Relaxed structures: U3O8

In U3O8, every U atom was replaced by La or Lu. Each began in the structure of U3O8, and the atoms and the lattice relaxed within its symmetry.

U3O8 (P-62m), spin-polarized, relaxed in LDA+U:
{"group": "P-62m", "cell": {"a": 6.748, "c": 4.116}, "sites": [["O", "2c", "1/3", "2/3", 0], ["O", "3f", 0, 0.7424, 0], ["O", "3g", 0, 0.3639, 0.5], ["U", "3f", 0, 0.3549, 0]]}

U3O8 (P-62m), spin-polarized, relaxed in HSE06:
{"group": "P-62m", "cell": {"a": 6.767, "c": 4.107}, "sites": [["O", "2c", "1/3", "2/3", 0], ["O", "3f", 0, 0.7482, 0], ["O", "3g", 0, 0.3597, 0.5], ["U", "3f", 0, 0.3515, 0]]}

La3O8 (P-62m), unstable to distortion according to a learned potential, relaxed in LDA+U:
{"group": "P-62m", "cell": {"a": 7.111, "c": 4.256}, "sites": [["La", "3f", 0, 0.3594, 0], ["O", "2c", "1/3", "2/3", 0], ["O", "3f", 0, 0.6946, 0], ["O", "3g", 0, 0.3422, 0.5]]}

La3O8 (P-62m), unstable to distortion according to a learned potential, relaxed in r2SCAN:
{"group": "P-62m", "cell": {"a": 7.287, "c": 4.329}, "sites": [["La", "3f", 0, 0.3614, 0], ["O", "2c", "1/3", "2/3", 0], ["O", "3f", 0, 0.6947, 0], ["O", "3g", 0, 0.3429, 0.5]]}

La3O8 (P-62m), unstable to distortion according to a learned potential, relaxed in HSE06 (doubtful: this method may have relaxed the cell to another structure than the given one):
{"group": "P-62m", "cell": {"a": 7.359, "c": 4.257}, "sites": [["La", "3f", 0, 0.3305, 0], ["O", "2c", "1/3", "2/3", 0], ["O", "3f", 0, 0.63, 0], ["O", "3g", 0, 0.295, 0.5]]}

Lu3O8 (P-62m), unstable to distortion according to a learned potential, relaxed in LDA+U:
{"group": "P-62m", "cell": {"a": 6.732, "c": 3.718}, "sites": [["Lu", "3f", 0, 0.3703, 0], ["O", "2c", "1/3", "2/3", 0], ["O", "3f", 0, 0.8377, 0], ["O", "3g", 0, 0.5075, 0.5]]}

Lu3O8 (P-62m), unstable to distortion according to a learned potential, relaxed in r2SCAN:
{"group": "P-62m", "cell": {"a": 6.861, "c": 3.812}, "sites": [["Lu", "3f", 0, 0.3712, 0], ["O", "2c", "1/3", "2/3", 0], ["O", "3f", 0, 0.8409, 0], ["O", "3g", 0, 0.5008, 0.5]]}

Lu3O8 (P-62m), unstable to distortion according to a learned potential, relaxed in HSE06:
{"group": "P-62m", "cell": {"a": 6.933, "c": 3.832}, "sites": [["Lu", "3f", 0, 0.3723, 0], ["O", "2c", "1/3", "2/3", 0], ["O", "3f", 0, 0.8506, 0], ["O", "3g", 0, 0.5037, 0.5]]}

Lu3O8 (P-62m), held on the lattice of U3O8, relaxed in PBEsol:
{"group": "P-62m", "cell": {"a": 6.76, "c": 4.124}, "sites": [["Lu", "3f", 0, 0.361, 0], ["O", "2c", "1/3", "2/3", 0], ["O", "3f", 0, 0.7188, 0], ["O", "3g", 0, 0.2915, 0.5]]}

Lu3O8 (P-62m), held on the lattice of U3O8, relaxed in LDA+U:
{"group": "P-62m", "cell": {"a": 6.748, "c": 4.115}, "sites": [["Lu", "3f", 0, 0.3611, 0], ["O", "2c", "1/3", "2/3", 0], ["O", "3f", 0, 0.7182, 0], ["O", "3g", 0, 0.2961, 0.5]]}

Lu3O8 (P-62m), held on the lattice of U3O8, relaxed in r2SCAN:
{"group": "P-62m", "cell": {"a": 6.804, "c": 4.136}, "sites": [["Lu", "3f", 0, 0.3611, 0], ["O", "2c", "1/3", "2/3", 0], ["O", "3f", 0, 0.7213, 0], ["O", "3g", 0, 0.2936, 0.5]]}

Lu3O8 (P-62m), held on the lattice of U3O8, relaxed in HSE06 (doubtful: this method may have relaxed the cell to another structure than the given one):
{"group": "P-62m", "cell": {"a": 6.767, "c": 4.107}, "sites": [["Lu", "3f", 0, 0.3119, 0], ["O", "2c", "1/3", "2/3", 0], ["O", "3f", 0, 0.6177, 0], ["O", "3g", 0, 0.1947, 0.5]]}
